Orthorhombic ZrTi5Ga2O2 from first principles

ZrTi5Ga2O2 was modelled from Zr3GaO (Cmcm) by replacing 83.3% of the Zr by Hf in an ordered pattern, then replacing Hf by Ti.

The geometry is from r2SCAN (our DFT code, 500 eV cutoff) under symmetry constraints. Values from the hybrid HSE06 (our DFT code) and PBEsol (our DFT code) follow a separate relaxation.

Computing times, on virtual CPUs of a shared AMD EPYC server
Method | k-points | One run
r2SCAN (our DFT code) | 9×9×4 | 92 s on 1 CPU
r2SCAN (VASP) | 9×9×4 | not given
PBEsol (our DFT code) | 9×9×4 | 67 s on 1 CPU
r2SCAN+D3(BJ)-ATM (our DFT code) | 9×9×4 | 58 s on 1 CPU
TM (VASP) | 9×9×4 | not given
HSE06 (our DFT code) | 9×9×4 | 72 s on 8 CPUs
HISS (our DFT code) | 9×9×4 | 77 s on 8 CPUs
PBEsol+DMFT (w2dynamics) | 12×12×4 | not given
One run is the wall time to compute the 10-atom cell from scratch, at fixed geometry with those k-points, plus any analysis of its bands, orbitals and charges, which differs between methods. DMFT's k-points and times are for primitive cells, which can have fewer atoms, and one run covers its bands and all the iterations of its loop.

HSE06 tends to make a metal's bands too wide and its moments too large, so a GGA is often nearer to measurement. The density of states is a broadened average over interpolated bands, and can be 20% or more from the value at the Fermi level itself.

The crystal is orthorhombic (Amm2). Its primitive cell in POSCAR format:
ZrTi5Ga2O2
1.0
1.5829 -5.2552 0
1.5829 5.2552 0
0 0 8.421
O Ga Ti Zr
2 2 5 1
Direct
0.9991 0.0009 0.0103
0.9991 0.0009 0.4897
0.2515 0.7485 0.25
0.7573 0.2427 0.75
0.9541 0.0459 0.25
0.6302 0.3698 0.0443
0.3675 0.6325 0.9678
0.3675 0.6325 0.5322
0.6302 0.3698 0.4557
0.0433 0.9567 0.75

Property | Method and value
Formation energy (eV/atom) | r2SCAN gives −1.456, HSE06 gives −1.381, PBEsol gives −1.430
Volume per atom (Å³) | r2SCAN gives 14.01, HSE06 gives 13.86, PBEsol gives 13.72
Bulk modulus (GPa) | PBEsol gives 162
Density of states at E_F (states/eV per atom) | r2SCAN gives 0.60, HSE06 gives 0.44, PBEsol gives 0.60
Shear modulus (GPa) | PBEsol gives 78
Debye temperature from elasticity (K) | PBEsol gives 496

It has no band gap in r2SCAN, and the states at the Fermi level are mainly Ti d. It has none in HSE06 or HISS either. Dynamical mean-field theory (PBEsol+DMFT in w2dynamics; U = 4.6 eV and J = 0.57 eV on Ti d; a static U of 8 eV on O p) describes the paramagnet at 600 K. Such results depend on U and J, and some true Mott insulators stay metals. The paramagnet is a Fermi liquid. It has a mass enhancement of 1.2 and no large unscreened d moment.

At 0 K, PBEsol finds no imaginary vibration at the zone centre.